Li4Mg2Ag8ZnCd (P2/m)

This crystal was modelled from Li2MgAg4Cd (R-3m; itself made from LiAu2Cd by substitution) by replacing 50% of the Cd by Zn in an ordered pattern.

Method
We optimised the atoms and lattice with plane-wave PBE, keeping the symmetry. For comparison we relaxed it with the machine-learned potential SevenNet-0.

Computing times, on virtual CPUs of a shared Intel Xeon (Granite Rapids) server
Method | k-points | One run
PBE | 9×6×6 | 5 min on 2 CPUs
r2SCAN | 9×6×6 | 4.3 min on 2 CPUs
SevenNet-0 | n/a | under 1 s on 1 CPU
One run is the wall time to compute the 16-atom cell from scratch, at fixed geometry with those k-points, plus any analysis of its bands, orbitals and charges, which differs between methods.

The density of states is a broadened average over interpolated bands, and can be 20% or more from the value at the Fermi level itself. The k-mesh alone can make changes of about 3% in the density of states, so its trend here is hardly resolved.

Structure
{"space_group": "P2/m (No. 10)", "abc_angstrom": [7.987, 4.58, 7.997], "angles": [90, 110.01, 90], "sites": [["Li", "2n", 0.2494, 0.5, 0.2516], ["Li", "2m", 0.2475, 0, 0.7462], ["Mg", "1g", 0.5, 0, 0.5], ["Mg", "1e", 0.5, 0.5, 0], ["Ag", "2n", 0.8788, 0.5, 0.115], ["Ag", "2m", 0.1246, 0, 0.3607], ["Ag", "2m", 0.3654, 0, 0.121], ["Ag", "2n", 0.6196, 0.5, 0.3733], ["Zn", "1a", 0, 0, 0], ["Cd", "1f", 0, 0.5, 0.5]]}

Properties
Property | PBE | SevenNet-0
Formation energy (eV/atom) | −0.215 | −0.217
Volume per atom (Å³) | 17.18 | 17.31
Bulk modulus (GPa) | n/a | 56
Density of states within 0.4 eV of E_F (states/eV per atom) | 0.31 | n/a

It has no band gap in PBE.

Stability
At 0 K, SevenNet-0 finds no imaginary vibration in a supercell of 32 atoms.